Relaxed structures: C16H4Cl4N4

Biaxial strain was applied to C16H4Cl4N4 in the (001) plane. Positive strain is tensile. The atoms and the rest of the lattice relaxed, so that the only stress is the imposed one.

C16H4Cl4N4 (P-1), relaxed in r2SCAN+rVV10:
{"group": "P-1", "cell": {"a": 5.734, "b": 6.107, "c": 10.272, "alpha": 81.55, "beta": 76.63, "gamma": 81.64}, "sites": [["C", "2i", 0.2502, 0.9672, 0.3393], ["C", "2i", 0.2885, 0.9597, 0.8116], ["C", "2i", 0.3599, 0.8425, 0.2358], ["C", "2i", 0.3679, 0.1308, 0.3713], ["C", "2i", 0.3775, 0.3928, 0.4967], ["C", "2i", 0.3848, 0.5686, 0.5815], ["C", "2i", 0.3952, 0.8307, 0.7066], ["C", "2i", 0.4071, 0.1216, 0.8402], ["Cl", "2i", 0.2068, 0.6438, 0.201], ["Cl", "2i", 0.2732, 0.2792, 0.9688], ["H", "2i", 0.0726, 0.9353, 0.3975], ["H", "2i", 0.111, 0.9289, 0.87], ["N", "2i", 0.2497, 0.247, 0.478], ["N", "2i", 0.2656, 0.6733, 0.6817]]}

C16H4Cl4N4 (P-1), relaxed in HSE06+D3(BJ):
{"group": "P-1", "cell": {"a": 5.79, "b": 6.117, "c": 10.547, "alpha": 82.85, "beta": 75.81, "gamma": 83.01}, "sites": [["C", "2i", 0.2521, 0.9654, 0.3393], ["C", "2i", 0.2915, 0.9543, 0.81], ["C", "2i", 0.3599, 0.8439, 0.236], ["C", "2i", 0.3688, 0.1301, 0.3715], ["C", "2i", 0.3784, 0.391, 0.4965], ["C", "2i", 0.3859, 0.567, 0.581], ["C", "2i", 0.3971, 0.8281, 0.7053], ["C", "2i", 0.4092, 0.1163, 0.8392], ["Cl", "2i", 0.2085, 0.6444, 0.201], ["Cl", "2i", 0.2763, 0.27, 0.9671], ["H", "2i", 0.076, 0.9309, 0.3971], ["H", "2i", 0.1154, 0.9212, 0.8677], ["N", "2i", 0.2525, 0.2443, 0.4773], ["N", "2i", 0.269, 0.6697, 0.68]]}

C16H4Cl4N4 (P-1), -0.5% biaxial strain in the (001) plane, relaxed in r2SCAN+D3(BJ):
{"group": "P-1", "cell": {"a": 5.725, "b": 6.095, "c": 10.473, "alpha": 82.22, "beta": 76.59, "gamma": 81.97}, "sites": [["C", "2i", 0.2493, 0.9651, 0.3398], ["C", "2i", 0.2911, 0.9574, 0.8102], ["C", "2i", 0.3579, 0.8418, 0.2367], ["C", "2i", 0.3671, 0.1296, 0.3717], ["C", "2i", 0.3774, 0.3918, 0.4966], ["C", "2i", 0.3853, 0.5677, 0.581], ["C", "2i", 0.3968, 0.8299, 0.7055], ["C", "2i", 0.4101, 0.1198, 0.8389], ["Cl", "2i", 0.2048, 0.6415, 0.2024], ["Cl", "2i", 0.2774, 0.2754, 0.9671], ["H", "2i", 0.0726, 0.9317, 0.3978], ["H", "2i", 0.1146, 0.9251, 0.8683], ["N", "2i", 0.2499, 0.245, 0.4776], ["N", "2i", 0.2671, 0.6715, 0.6805]]}

C16H4Cl4N4 (P-1), -0.5% biaxial strain in the (001) plane, relaxed in rVV10:
{"group": "P-1", "cell": {"a": 5.69, "b": 6.089, "c": 10.466, "alpha": 82.0, "beta": 76.37, "gamma": 81.92}, "sites": [["C", "2i", 0.2471, 0.9631, 0.3381], ["C", "2i", 0.2877, 0.9573, 0.8139], ["C", "2i", 0.3575, 0.8395, 0.2342], ["C", "2i", 0.3661, 0.1286, 0.37], ["C", "2i", 0.3763, 0.3913, 0.4966], ["C", "2i", 0.3838, 0.5668, 0.5819], ["C", "2i", 0.3949, 0.8296, 0.7083], ["C", "2i", 0.4079, 0.1212, 0.8423], ["Cl", "2i", 0.2014, 0.6365, 0.2009], ["Cl", "2i", 0.2719, 0.2796, 0.9712], ["H", "2i", 0.0686, 0.9279, 0.3972], ["H", "2i", 0.1089, 0.924, 0.8727], ["N", "2i", 0.247, 0.2435, 0.4775], ["N", "2i", 0.2636, 0.6699, 0.683]]}

C16H4Cl4N4 (P-1), -0.5% biaxial strain in the (001) plane, relaxed in r2SCAN+rVV10:
{"group": "P-1", "cell": {"a": 5.699, "b": 6.071, "c": 10.367, "alpha": 81.68, "beta": 76.74, "gamma": 81.55}, "sites": [["C", "2i", 0.2489, 0.9654, 0.3393], ["C", "2i", 0.2889, 0.959, 0.8111], ["C", "2i", 0.3586, 0.8411, 0.2361], ["C", "2i", 0.3671, 0.1298, 0.3713], ["C", "2i", 0.377, 0.3922, 0.4965], ["C", "2i", 0.3845, 0.5683, 0.5812], ["C", "2i", 0.3955, 0.8306, 0.7061], ["C", "2i", 0.4082, 0.1216, 0.8397], ["Cl", "2i", 0.205, 0.6407, 0.2018], ["Cl", "2i", 0.2748, 0.2786, 0.9682], ["H", "2i", 0.0711, 0.9325, 0.3975], ["H", "2i", 0.1112, 0.9272, 0.8694], ["N", "2i", 0.2487, 0.2458, 0.4776], ["N", "2i", 0.2652, 0.6726, 0.6811]]}

C16H4Cl4N4 (P-1), -0.5% biaxial strain in the (001) plane, relaxed in HSE06+D3(BJ):
{"group": "P-1", "cell": {"a": 5.759, "b": 6.098, "c": 10.629, "alpha": 83.07, "beta": 76.07, "gamma": 83.11}, "sites": [["C", "2i", 0.251, 0.9631, 0.3395], ["C", "2i", 0.2932, 0.9527, 0.8096], ["C", "2i", 0.3583, 0.8423, 0.2365], ["C", "2i", 0.3681, 0.1288, 0.3716], ["C", "2i", 0.3784, 0.3899, 0.4965], ["C", "2i", 0.3863, 0.5661, 0.5808], ["C", "2i", 0.3982, 0.8274, 0.705], ["C", "2i", 0.4112, 0.1159, 0.8387], ["Cl", "2i", 0.2067, 0.6412, 0.2017], ["Cl", "2i", 0.2791, 0.2686, 0.9663], ["H", "2i", 0.0753, 0.9271, 0.3974], ["H", "2i", 0.1174, 0.9181, 0.8673], ["N", "2i", 0.2526, 0.2419, 0.4773], ["N", "2i", 0.2698, 0.6679, 0.6797]]}

C16H4Cl4N4 (P-1), +0.5% biaxial strain in the (001) plane, relaxed in r2SCAN+D3(BJ):
{"group": "P-1", "cell": {"a": 5.782, "b": 6.156, "c": 10.307, "alpha": 82.03, "beta": 76.37, "gamma": 81.97}, "sites": [["C", "2i", 0.2517, 0.9686, 0.3396], ["C", "2i", 0.2898, 0.959, 0.8113], ["C", "2i", 0.3607, 0.8444, 0.236], ["C", "2i", 0.3687, 0.1315, 0.3716], ["C", "2i", 0.3781, 0.393, 0.4969], ["C", "2i", 0.3854, 0.5688, 0.5815], ["C", "2i", 0.3959, 0.8305, 0.7063], ["C", "2i", 0.4077, 0.12, 0.8399], ["Cl", "2i", 0.2087, 0.6467, 0.2011], ["Cl", "2i", 0.2738, 0.2768, 0.9684], ["H", "2i", 0.0752, 0.9373, 0.3976], ["H", "2i", 0.1135, 0.9288, 0.8696], ["N", "2i", 0.2514, 0.2476, 0.4783], ["N", "2i", 0.267, 0.6737, 0.6815]]}

C16H4Cl4N4 (P-1), +0.5% biaxial strain in the (001) plane, relaxed in rVV10:
{"group": "P-1", "cell": {"a": 5.748, "b": 6.15, "c": 10.294, "alpha": 81.73, "beta": 76.17, "gamma": 81.92}, "sites": [["C", "2i", 0.2494, 0.9665, 0.3382], ["C", "2i", 0.2867, 0.9587, 0.8149], ["C", "2i", 0.3599, 0.8423, 0.2337], ["C", "2i", 0.3674, 0.1305, 0.3701], ["C", "2i", 0.3769, 0.3926, 0.497], ["C", "2i", 0.3841, 0.5677, 0.5825], ["C", "2i", 0.3944, 0.83, 0.7091], ["C", "2i", 0.4058, 0.1211, 0.8432], ["Cl", "2i", 0.2048, 0.6422, 0.1996], ["Cl", "2i", 0.2688, 0.2805, 0.9725], ["H", "2i", 0.0711, 0.9332, 0.3975], ["H", "2i", 0.1082, 0.9273, 0.8741], ["N", "2i", 0.2484, 0.2462, 0.4783], ["N", "2i", 0.2639, 0.6717, 0.6841]]}

C16H4Cl4N4 (P-1), +0.5% biaxial strain in the (001) plane, relaxed in r2SCAN+rVV10:
{"group": "P-1", "cell": {"a": 5.756, "b": 6.132, "c": 10.202, "alpha": 81.47, "beta": 76.52, "gamma": 81.55}, "sites": [["C", "2i", 0.2514, 0.969, 0.3391], ["C", "2i", 0.2877, 0.9602, 0.8123], ["C", "2i", 0.3613, 0.844, 0.2352], ["C", "2i", 0.3686, 0.1318, 0.3712], ["C", "2i", 0.3778, 0.3934, 0.4968], ["C", "2i", 0.3848, 0.5691, 0.5818], ["C", "2i", 0.3948, 0.8309, 0.707], ["C", "2i", 0.4059, 0.1214, 0.8409], ["Cl", "2i", 0.2088, 0.6464, 0.2002], ["Cl", "2i", 0.2713, 0.2796, 0.9697], ["H", "2i", 0.0738, 0.9381, 0.3972], ["H", "2i", 0.1104, 0.9303, 0.8709], ["N", "2i", 0.2503, 0.2484, 0.4783], ["N", "2i", 0.2653, 0.6743, 0.6822]]}

C16H4Cl4N4 (P-1), +0.5% biaxial strain in the (001) plane, relaxed in HSE06+D3(BJ):
{"group": "P-1", "cell": {"a": 5.817, "b": 6.159, "c": 10.46, "alpha": 82.78, "beta": 75.87, "gamma": 83.11}, "sites": [["C", "2i", 0.2535, 0.9669, 0.3394], ["C", "2i", 0.2913, 0.9545, 0.8103], ["C", "2i", 0.3613, 0.8453, 0.236], ["C", "2i", 0.3697, 0.1309, 0.3716], ["C", "2i", 0.3789, 0.3915, 0.4966], ["C", "2i", 0.3862, 0.5671, 0.5812], ["C", "2i", 0.3969, 0.828, 0.7055], ["C", "2i", 0.4083, 0.1159, 0.8394], ["Cl", "2i", 0.2107, 0.6469, 0.2006], ["Cl", "2i", 0.2752, 0.2697, 0.9673], ["H", "2i", 0.0779, 0.9331, 0.3972], ["H", "2i", 0.1155, 0.922, 0.8681], ["N", "2i", 0.2536, 0.2453, 0.4776], ["N", "2i", 0.2695, 0.67, 0.6804]]}

C16H4Cl4N4 (P-1), +1% biaxial strain in the (001) plane, relaxed in r2SCAN+D3(BJ):
{"group": "P-1", "cell": {"a": 5.811, "b": 6.187, "c": 10.23, "alpha": 81.95, "beta": 76.27, "gamma": 81.97}, "sites": [["C", "2i", 0.2532, 0.9703, 0.3394], ["C", "2i", 0.2889, 0.9597, 0.8117], ["C", "2i", 0.3623, 0.8458, 0.2356], ["C", "2i", 0.3696, 0.1324, 0.3715], ["C", "2i", 0.3785, 0.3936, 0.497], ["C", "2i", 0.3854, 0.5692, 0.5817], ["C", "2i", 0.3953, 0.8307, 0.7066], ["C", "2i", 0.4063, 0.1198, 0.8404], ["Cl", "2i", 0.2109, 0.6495, 0.2003], ["Cl", "2i", 0.272, 0.277, 0.9692], ["H", "2i", 0.0768, 0.94, 0.3974], ["H", "2i", 0.1128, 0.9304, 0.87], ["N", "2i", 0.2522, 0.2489, 0.4785], ["N", "2i", 0.2669, 0.6746, 0.6818]]}

C16H4Cl4N4 (P-1), +1% biaxial strain in the (001) plane, relaxed in rVV10:
{"group": "P-1", "cell": {"a": 5.776, "b": 6.181, "c": 10.214, "alpha": 81.64, "beta": 76.07, "gamma": 81.92}, "sites": [["C", "2i", 0.2505, 0.9682, 0.3381], ["C", "2i", 0.2862, 0.9594, 0.8154], ["C", "2i", 0.3612, 0.8437, 0.2334], ["C", "2i", 0.3681, 0.1315, 0.37], ["C", "2i", 0.3772, 0.3932, 0.4972], ["C", "2i", 0.3842, 0.5681, 0.5828], ["C", "2i", 0.3941, 0.8302, 0.7094], ["C", "2i", 0.4048, 0.1211, 0.8436], ["Cl", "2i", 0.2066, 0.645, 0.1989], ["Cl", "2i", 0.2672, 0.281, 0.9731], ["H", "2i", 0.0723, 0.936, 0.3974], ["H", "2i", 0.1078, 0.929, 0.8746], ["N", "2i", 0.2491, 0.2475, 0.4786], ["N", "2i", 0.264, 0.6727, 0.6846]]}

C16H4Cl4N4 (P-1), +1% biaxial strain in the (001) plane, relaxed in r2SCAN+rVV10:
{"group": "P-1", "cell": {"a": 5.785, "b": 6.163, "c": 10.125, "alpha": 81.4, "beta": 76.43, "gamma": 81.55}, "sites": [["C", "2i", 0.2528, 0.9707, 0.3388], ["C", "2i", 0.2871, 0.9608, 0.8128], ["C", "2i", 0.3628, 0.8454, 0.2347], ["C", "2i", 0.3695, 0.1328, 0.371], ["C", "2i", 0.3781, 0.394, 0.4969], ["C", "2i", 0.3849, 0.5695, 0.582], ["C", "2i", 0.3943, 0.831, 0.7074], ["C", "2i", 0.4046, 0.1212, 0.8414], ["Cl", "2i", 0.2109, 0.6492, 0.1993], ["Cl", "2i", 0.2695, 0.2799, 0.9704], ["H", "2i", 0.0753, 0.9409, 0.397], ["H", "2i", 0.1099, 0.9318, 0.8715], ["N", "2i", 0.2511, 0.2497, 0.4785], ["N", "2i", 0.2654, 0.6752, 0.6827]]}

C16H4Cl4N4 (P-1), +1% biaxial strain in the (001) plane, relaxed in HSE06+D3(BJ):
{"group": "P-1", "cell": {"a": 5.846, "b": 6.19, "c": 10.393, "alpha": 82.8, "beta": 75.75, "gamma": 83.11}, "sites": [["C", "2i", 0.2547, 0.9682, 0.3395], ["C", "2i", 0.2913, 0.955, 0.8109], ["C", "2i", 0.3624, 0.8463, 0.2358], ["C", "2i", 0.3704, 0.1316, 0.3717], ["C", "2i", 0.3794, 0.3918, 0.4969], ["C", "2i", 0.3864, 0.5676, 0.5814], ["C", "2i", 0.3969, 0.8282, 0.7059], ["C", "2i", 0.4078, 0.1159, 0.8399], ["Cl", "2i", 0.2125, 0.649, 0.2002], ["Cl", "2i", 0.2744, 0.2702, 0.968], ["H", "2i", 0.0794, 0.9353, 0.3975], ["H", "2i", 0.1161, 0.9232, 0.869], ["N", "2i", 0.2546, 0.2461, 0.4782], ["N", "2i", 0.2698, 0.6709, 0.6809]]}

C16H4Cl4N4 (P-1), +1% biaxial strain in the (001) plane, other dimensions held, relaxed in r2SCAN+D3(BJ):
{"group": "P-1", "cell": {"a": 5.813, "b": 6.187, "c": 10.392, "alpha": 82.03, "beta": 76.34, "gamma": 81.99}, "sites": [["C", "2i", 0.2542, 0.9705, 0.3405], ["C", "2i", 0.2898, 0.9562, 0.8091], ["C", "2i", 0.3628, 0.8476, 0.2374], ["C", "2i", 0.3701, 0.1328, 0.3725], ["C", "2i", 0.3789, 0.3931, 0.4969], ["C", "2i", 0.3858, 0.5682, 0.5809], ["C", "2i", 0.3957, 0.8288, 0.7047], ["C", "2i", 0.4068, 0.1161, 0.8379], ["Cl", "2i", 0.2123, 0.6509, 0.202], ["Cl", "2i", 0.2734, 0.2707, 0.9663], ["H", "2i", 0.0785, 0.9391, 0.3979], ["H", "2i", 0.1144, 0.9257, 0.8669], ["N", "2i", 0.2531, 0.2482, 0.4784], ["N", "2i", 0.2679, 0.6724, 0.6801]]}

C16H4Cl4N4 (P-1), +1% biaxial strain in the (001) plane, other dimensions held, relaxed in rVV10:
{"group": "P-1", "cell": {"a": 5.778, "b": 6.182, "c": 10.383, "alpha": 81.77, "beta": 76.13, "gamma": 81.94}, "sites": [["C", "2i", 0.2513, 0.9685, 0.339], ["C", "2i", 0.2873, 0.9559, 0.813], ["C", "2i", 0.3615, 0.8455, 0.235], ["C", "2i", 0.3685, 0.1319, 0.3709], ["C", "2i", 0.3776, 0.3927, 0.497], ["C", "2i", 0.3846, 0.5672, 0.5819], ["C", "2i", 0.3946, 0.8283, 0.7077], ["C", "2i", 0.4055, 0.1175, 0.8413], ["Cl", "2i", 0.208, 0.6462, 0.2004], ["Cl", "2i", 0.2685, 0.2749, 0.9703], ["H", "2i", 0.0738, 0.9353, 0.3976], ["H", "2i", 0.1097, 0.9243, 0.8717], ["N", "2i", 0.2501, 0.2467, 0.4785], ["N", "2i", 0.265, 0.6707, 0.6828]]}

C16H4Cl4N4 (P-1), +1% biaxial strain in the (001) plane, other dimensions held, relaxed in r2SCAN+rVV10:
{"group": "P-1", "cell": {"a": 5.786, "b": 6.164, "c": 10.302, "alpha": 81.52, "beta": 76.53, "gamma": 81.57}, "sites": [["C", "2i", 0.2537, 0.9707, 0.3401], ["C", "2i", 0.2883, 0.9573, 0.8099], ["C", "2i", 0.363, 0.847, 0.2368], ["C", "2i", 0.3699, 0.133, 0.3722], ["C", "2i", 0.3786, 0.3935, 0.4969], ["C", "2i", 0.3854, 0.5686, 0.5811], ["C", "2i", 0.3949, 0.8292, 0.7053], ["C", "2i", 0.4056, 0.1176, 0.8386], ["Cl", "2i", 0.212, 0.6503, 0.2014], ["Cl", "2i", 0.2715, 0.2735, 0.9671], ["H", "2i", 0.077, 0.9397, 0.3977], ["H", "2i", 0.112, 0.9272, 0.868], ["N", "2i", 0.2521, 0.2488, 0.4784], ["N", "2i", 0.2665, 0.6731, 0.6806]]}

C16H4Cl4N4 (P-1), +1% biaxial strain in the (001) plane, other dimensions held, relaxed in HSE06+D3(BJ):
{"group": "P-1", "cell": {"a": 5.848, "b": 6.19, "c": 10.522, "alpha": 82.78, "beta": 75.75, "gamma": 83.13}, "sites": [["C", "2i", 0.2554, 0.9691, 0.3402], ["C", "2i", 0.2915, 0.9519, 0.8088], ["C", "2i", 0.3628, 0.8485, 0.2371], ["C", "2i", 0.3708, 0.1324, 0.3723], ["C", "2i", 0.3796, 0.3917, 0.4968], ["C", "2i", 0.3866, 0.5667, 0.5808], ["C", "2i", 0.3969, 0.8263, 0.7045], ["C", "2i", 0.4078, 0.1124, 0.8379], ["Cl", "2i", 0.2133, 0.6512, 0.2014], ["Cl", "2i", 0.2748, 0.2648, 0.9656], ["H", "2i", 0.0804, 0.9354, 0.3977], ["H", "2i", 0.1166, 0.9194, 0.8663], ["N", "2i", 0.2551, 0.2461, 0.4779], ["N", "2i", 0.2703, 0.6689, 0.6796]]}
